Relaxed structures: KTaO3

The amount of Sr in KTaO3 was varied, by putting it in place of one K atom in cells of 70, 40 and 20 atoms. In each cell the atoms and the lattice relaxed.

Sr substituting for K in KTaO3 (Pm-3m), 7.14% Sr, relaxed in r2SCAN (our DFT code):
{"group": "R-3", "cell": {"a": 14.939, "c": 13.83}, "sites": [["K", "3b", 0, 0, 0.5], ["K", "18f", 0.0477, 0.8093, 0.1669], ["K", "18f", 0.0478, 0.8098, 0.6669], ["O", "9d", 0, 0.5, 0.5], ["O", "9e", 0, 0.5, 0], ["O", "18f", 0.0232, 0.4045, 0.3328], ["O", "18f", 0.0235, 0.9064, 0.8364], ["O", "18f", 0.0237, 0.9045, 0.3327], ["O", "18f", 0.0241, 0.4055, 0.8331], ["O", "18f", 0.0702, 0.2105, 0.9999], ["O", "18f", 0.0711, 0.214, 0.4998], ["Sr", "3a", 0, 0, 0], ["Ta", "6c", 0, 0, 0.2508], ["Ta", "18f", 0.0474, 0.808, 0.9166], ["Ta", "18f", 0.0483, 0.8103, 0.4169]]}

Sr substituting for K in KTaO3 (Pm-3m), 7.14% Sr, relaxed in PBEsol (our DFT code):
{"group": "R-3", "cell": {"a": 14.918, "c": 13.811}, "sites": [["K", "3b", 0, 0, 0.5], ["K", "18f", 0.0477, 0.8097, 0.6669], ["K", "18f", 0.0477, 0.8092, 0.1669], ["O", "9d", 0, 0.5, 0.5], ["O", "9e", 0, 0.5, 0], ["O", "18f", 0.0232, 0.4045, 0.3327], ["O", "18f", 0.0235, 0.9065, 0.8365], ["O", "18f", 0.0236, 0.9044, 0.3326], ["O", "18f", 0.0242, 0.4056, 0.833], ["O", "18f", 0.0701, 0.2104, 0.9999], ["O", "18f", 0.0711, 0.214, 0.4998], ["Sr", "3a", 0, 0, 0], ["Ta", "6c", 0, 0, 0.2507], ["Ta", "18f", 0.0474, 0.8082, 0.9166], ["Ta", "18f", 0.0482, 0.8102, 0.4168]]}

Sr substituting for K in KTaO3 (Pm-3m), 7.14% Sr, relaxed in HSE06 (our DFT code):
{"group": "R-3", "cell": {"a": 14.924, "c": 13.817}, "sites": [["K", "3b", 0, 0, 0.5], ["K", "18f", 0.0477, 0.8093, 0.1669], ["K", "18f", 0.0478, 0.8098, 0.6669], ["O", "9d", 0, 0.5, 0.5], ["O", "9e", 0, 0.5, 0], ["O", "18f", 0.0232, 0.4045, 0.3328], ["O", "18f", 0.0235, 0.9065, 0.8365], ["O", "18f", 0.0237, 0.9045, 0.3327], ["O", "18f", 0.0242, 0.4055, 0.8331], ["O", "18f", 0.0701, 0.2105, 0.9999], ["O", "18f", 0.0712, 0.214, 0.4998], ["Sr", "3a", 0, 0, 0], ["Ta", "6c", 0, 0, 0.2507], ["Ta", "18f", 0.0474, 0.808, 0.9166], ["Ta", "18f", 0.0483, 0.8103, 0.4169]]}

Sr substituting for K in KTaO3 (Pm-3m), 12.5% Sr, relaxed in r2SCAN (our DFT code):
{"group": "Pm-3m", "cell": {"a": 7.989}, "sites": [["K", "1b", 0.5, 0.5, 0.5], ["K", "3c", 0, 0.5, 0.5], ["K", "3d", 0, 0, 0.5], ["O", "12i", 0, 0.2458, 0.2458], ["O", "12j", 0.2493, 0.2493, 0.5], ["Sr", "1a", 0, 0, 0], ["Ta", "8g", 0.2508, 0.2508, 0.2508]]}

Sr substituting for K in KTaO3 (Pm-3m), 12.5% Sr, relaxed in PBEsol (our DFT code):
{"group": "Pm-3m", "cell": {"a": 7.976}, "sites": [["K", "1b", 0.5, 0.5, 0.5], ["K", "3c", 0, 0.5, 0.5], ["K", "3d", 0, 0, 0.5], ["O", "12i", 0, 0.2456, 0.2456], ["O", "12j", 0.2492, 0.2492, 0.5], ["Sr", "1a", 0, 0, 0], ["Ta", "8g", 0.2507, 0.2507, 0.2507]]}

Sr substituting for K in KTaO3 (Pm-3m), 25% Sr, relaxed in r2SCAN (our DFT code):
{"group": "Im-3m", "cell": {"a": 8.0}, "sites": [["K", "6b", 0, 0, 0.5], ["O", "24h", 0, 0.2465, 0.2465], ["Sr", "2a", 0, 0, 0], ["Ta", "8c", 0.25, 0.25, 0.25]]}

Sr substituting for K in KTaO3 (Pm-3m), 25% Sr, relaxed in PBEsol (our DFT code):
{"group": "Im-3m", "cell": {"a": 7.985}, "sites": [["K", "6b", 0, 0, 0.5], ["O", "24h", 0, 0.2464, 0.2464], ["Sr", "2a", 0, 0, 0], ["Ta", "8c", 0.25, 0.25, 0.25]]}

Sr substituting for K in KTaO3 (Pm-3m), 25% Sr, relaxed in LDA (ABINIT):
{"group": "Im-3m", "cell": {"a": 7.892}, "sites": [["K", "6b", 0, 0, 0.5], ["O", "24h", 0, 0.2464, 0.2464], ["Sr", "2a", 0, 0, 0], ["Ta", "8c", 0.25, 0.25, 0.25]]}

Sr substituting for K in KTaO3 (Pm-3m), 25% Sr, relaxed in LAK (VASP):
{"group": "Im-3m", "cell": {"a": 8.053}, "sites": [["K", "6b", 0, 0, 0.5], ["O", "24h", 0, 0.2464, 0.2464], ["Sr", "2a", 0, 0, 0], ["Ta", "8c", 0.25, 0.25, 0.25]]}

Sr substituting for K in KTaO3 (Pm-3m), 25% Sr, relaxed in HSE06 (our DFT code):
{"group": "Im-3m", "cell": {"a": 7.991}, "sites": [["K", "6b", 0, 0, 0.5], ["O", "24h", 0, 0.2464, 0.2464], ["Sr", "2a", 0, 0, 0], ["Ta", "8c", 0.25, 0.25, 0.25]]}
